Relaxed structures: TaRuCoAl

In TaRuCoAl, every Al atom was replaced by Ti, In or Pt. Each began in the structure of TaRuCoAl, and the atoms and the lattice relaxed within its symmetry.

TaRuCoIn (P4mm), held on the lattice of TaRuCoAl, relaxed in PBE (VASP):
{"group": "P4mm", "cell": {"a": 3.104, "c": 5.841}, "sites": [["Co", "1b", 0.5, 0.5, 0.2388], ["In", "1a", 0, 0, 0.4878], ["Ru", "1b", 0.5, 0.5, 0.7643], ["Ta", "1a", 0, 0, 0.0091]]}
